Relaxed structures: Mn12Co4Al15Ge

A second Ge atom was put on Al sites at different distances from the first, in Ge-doped Mn3CoAl4. All runs used one cell of 32 atoms, in which the atoms and the lattice relaxed.

Mn12Co4Al15Ge (I4mm), spin-polarized, relaxed in r2SCAN:
{"group": "I4mm", "cell": {"a": 5.494, "c": 27.364}, "sites": [["Al", "2a", 0, 0, 0.0537], ["Al", "2a", 0, 0, 0.183], ["Al", "2a", 0, 0, 0.4474], ["Al", "2a", 0, 0, 0.5534], ["Al", "2a", 0, 0, 0.6842], ["Al", "2a", 0, 0, 0.8158], ["Al", "2a", 0, 0, 0.9465], ["Al", "4b", 0, 0.5, 0.0535], ["Al", "4b", 0, 0.5, 0.1838], ["Al", "4b", 0, 0.5, 0.3159], ["Al", "4b", 0, 0.5, 0.4467], ["Co", "8c", 0.2496, 0.2496, 0.0002], ["Ge", "2a", 0, 0, 0.316], ["Mn", "8c", 0.2484, 0.2484, 0.25], ["Mn", "8c", 0.249, 0.249, 0.3818], ["Mn", "8c", 0.2495, 0.2495, 0.6179]]}

Mn12Co4Al15Ge (I4mm), spin-polarized, relaxed in PBEsol:
{"group": "I4mm", "cell": {"a": 5.503, "c": 26.052}, "sites": [["Al", "2a", 0, 0, 0.0563], ["Al", "2a", 0, 0, 0.1838], ["Al", "2a", 0, 0, 0.4452], ["Al", "2a", 0, 0, 0.5556], ["Al", "2a", 0, 0, 0.686], ["Al", "2a", 0, 0, 0.815], ["Al", "2a", 0, 0, 0.9432], ["Al", "4b", 0, 0.5, 0.0559], ["Al", "4b", 0, 0.5, 0.1854], ["Al", "4b", 0, 0.5, 0.3149], ["Al", "4b", 0, 0.5, 0.4438], ["Co", "8c", 0.249, 0.249, 0.9999], ["Ge", "2a", 0, 0, 0.3149], ["Mn", "8c", 0.2471, 0.2471, 0.3794], ["Mn", "8c", 0.2472, 0.2472, 0.2506], ["Mn", "8c", 0.2485, 0.2485, 0.6201]]}

Mn6Co2Al7Ge (Amm2), close pair, spin-polarized, relaxed in r2SCAN:
{"group": "Amm2", "cell": {"a": 2.747, "b": 5.478, "c": 27.553}, "sites": [["Al", "2b", 0.5, 0, 0.053], ["Al", "2b", 0.5, 0, 0.1841], ["Al", "2b", 0.5, 0, 0.3164], ["Al", "2b", 0.5, 0, 0.4465], ["Al", "2b", 0.5, 0, 0.5521], ["Al", "2b", 0.5, 0, 0.8175], ["Al", "2b", 0.5, 0, 0.9462], ["Co", "4d", 0, 0.2492, 0.9994], ["Ge", "2b", 0.5, 0, 0.6841], ["Mn", "4d", 0, 0.2476, 0.7502], ["Mn", "4d", 0, 0.2483, 0.6179], ["Mn", "4d", 0, 0.2489, 0.3824]]}

Mn6Co2Al7Ge (Amm2), close pair, spin-polarized, relaxed in PBEsol:
{"group": "Amm2", "cell": {"a": 2.751, "b": 5.488, "c": 26.107}, "sites": [["Al", "2b", 0.5, 0, 0.0571], ["Al", "2b", 0.5, 0, 0.1849], ["Al", "2b", 0.5, 0, 0.3137], ["Al", "2b", 0.5, 0, 0.4445], ["Al", "2b", 0.5, 0, 0.5551], ["Al", "2b", 0.5, 0, 0.816], ["Al", "2b", 0.5, 0, 0.9437], ["Co", "4d", 0, 0.248, 0.0003], ["Ge", "2b", 0.5, 0, 0.6849], ["Mn", "4d", 0, 0.2437, 0.7487], ["Mn", "4d", 0, 0.2438, 0.6212], ["Mn", "4d", 0, 0.2472, 0.3799]]}

Mn6Co2Al7Ge (I4mm), middle pair, spin-polarized, relaxed in r2SCAN:
{"group": "I4mm", "cell": {"a": 5.474, "c": 27.635}, "sites": [["Al", "2a", 0, 0, 0.0533], ["Al", "2a", 0, 0, 0.1837], ["Al", "2a", 0, 0, 0.5553], ["Al", "2a", 0, 0, 0.6841], ["Al", "2a", 0, 0, 0.8155], ["Al", "2a", 0, 0, 0.947], ["Al", "4b", 0, 0.5, 0.0539], ["Al", "4b", 0, 0.5, 0.1842], ["Al", "4b", 0, 0.5, 0.3153], ["Al", "4b", 0, 0.5, 0.4469], ["Co", "8c", 0.2474, 0.2474, 0.5], ["Ge", "2a", 0, 0, 0.3146], ["Ge", "2a", 0, 0, 0.4464], ["Mn", "8c", 0.2489, 0.2489, 0.3819], ["Mn", "8c", 0.2493, 0.2493, 0.1182], ["Mn", "8c", 0.2494, 0.2494, 0.2497]]}

Mn6Co2Al7Ge (I4mm), middle pair, spin-polarized, relaxed in PBEsol:
{"group": "I4mm", "cell": {"a": 5.485, "c": 26.226}, "sites": [["Al", "2a", 0, 0, 0.0557], ["Al", "2a", 0, 0, 0.1844], ["Al", "2a", 0, 0, 0.5574], ["Al", "2a", 0, 0, 0.6857], ["Al", "2a", 0, 0, 0.8155], ["Al", "2a", 0, 0, 0.9434], ["Al", "4b", 0, 0.5, 0.056], ["Al", "4b", 0, 0.5, 0.1855], ["Al", "4b", 0, 0.5, 0.3151], ["Al", "4b", 0, 0.5, 0.4437], ["Co", "8c", 0.248, 0.248, 0.4993], ["Ge", "2a", 0, 0, 0.3139], ["Ge", "2a", 0, 0, 0.4441], ["Mn", "8c", 0.2455, 0.2455, 0.3798], ["Mn", "8c", 0.2484, 0.2484, 0.2506], ["Mn", "8c", 0.2498, 0.2498, 0.1202]]}

Mn6Co2Al7Ge (P4mm), far pair, spin-polarized, relaxed in r2SCAN:
{"group": "P4mm", "cell": {"a": 3.865, "c": 13.831}, "sites": [["Al", "1a", 0, 0, 0.3952], ["Al", "1a", 0, 0, 0.6073], ["Al", "1a", 0, 0, 0.866], ["Al", "1b", 0.5, 0.5, 0.1317], ["Al", "1b", 0.5, 0.5, 0.3944], ["Al", "1b", 0.5, 0.5, 0.6073], ["Al", "1b", 0.5, 0.5, 0.8668], ["Co", "2c", 0, 0.5, 0.5012], ["Ge", "1a", 0, 0, 0.1313], ["Mn", "2c", 0, 0.5, 0.2641], ["Mn", "2c", 0, 0.5, 0.7354], ["Mn", "2c", 0, 0.5, 0.9993]]}

Mn6Co2Al7Ge (P4mm), far pair, spin-polarized, relaxed in PBEsol:
{"group": "P4mm", "cell": {"a": 3.872, "c": 13.143}, "sites": [["Al", "1a", 0, 0, 0.3893], ["Al", "1a", 0, 0, 0.6118], ["Al", "1a", 0, 0, 0.869], ["Al", "1b", 0.5, 0.5, 0.1301], ["Al", "1b", 0.5, 0.5, 0.3876], ["Al", "1b", 0.5, 0.5, 0.6116], ["Al", "1b", 0.5, 0.5, 0.8707], ["Co", "2c", 0, 0.5, 0.4997], ["Ge", "1a", 0, 0, 0.1302], ["Mn", "2c", 0, 0.5, 0.0019], ["Mn", "2c", 0, 0.5, 0.2583], ["Mn", "2c", 0, 0.5, 0.7399]]}
